Trigonal Hf2TlN from first principles

This crystal was modelled from Hf2InN (R3m) by replacing In by Al, then replacing Al by Tl.

r2SCAN: meta-GGA DFT (VASP), gave the structure
MACE-MPA-0: machine-learned potential, relaxed for itself

Computing times, on virtual CPUs of a shared Intel Xeon server
Method | k-points | One run
r2SCAN (VASP) | 14×14×14 | not given
r2SCAN (GPAW) | 14×14×14 | 47 min on 8 CPUs
TM (VASP) | 14×14×14 | not given
HSE06 (VASP) | 8×8×8 | not given
RPA@PBEsol (VASP) | n/a | not given
MACE-MPA-0 | n/a | under 1 s on 1 CPU
One run is the wall time to compute the 4-atom cell from scratch, at fixed geometry with those k-points, plus any analysis of its bands, orbitals and charges, which differs between methods. The RPA's time for a cell covers about twenty starts of its program, on the primitive cell and several k-meshes, which count as one run.

The Fermi velocity is from interpolated bands, which at times puts it 10 to 20% too low. The density of states is a broadened average over interpolated bands, and can be 20% or more from the value at the Fermi level itself.

Formation energy (eV/atom): r2SCAN gives −1.042, MACE-MPA-0 gives −0.923
Volume per atom (Å³): r2SCAN gives 16.89, MACE-MPA-0 gives 17.00
Bulk modulus (GPa): MACE-MPA-0 gives 130
Density of states at E_F (states/eV per atom): r2SCAN gives 0.37
Mean Fermi velocity (10⁵ m/s): r2SCAN gives 4.8

It has no band gap in r2SCAN, and the states at the Fermi level are mainly Hf d.

At 0 K, MACE-MPA-0 finds no imaginary vibration in a supercell of 64 atoms. The RPA's numerical error is about 5 meV per atom in a crystal with a clear gap and 15 in one without (40 in a magnetic metal), or at times three times that, so it doesn't resolve smaller differences. In RPA@PBEsol (VASP), at the r2SCAN geometry and so with some strain energy, this crystal's formation energy from the elements is −0.880 eV/atom.

The crystal is trigonal (R3m). Its primitive cell in fractional coordinates:
a, b, c = 3.247, 3.247, 7.63 Å; α, β, γ = 102.29°, 90°, 120°
N 0.6118 0.2235 0.8353
Tl 0.4438 0.8875 0.3313
Hf 0.9996 0.9993 0.9989
Hf 0.2216 0.4433 0.6649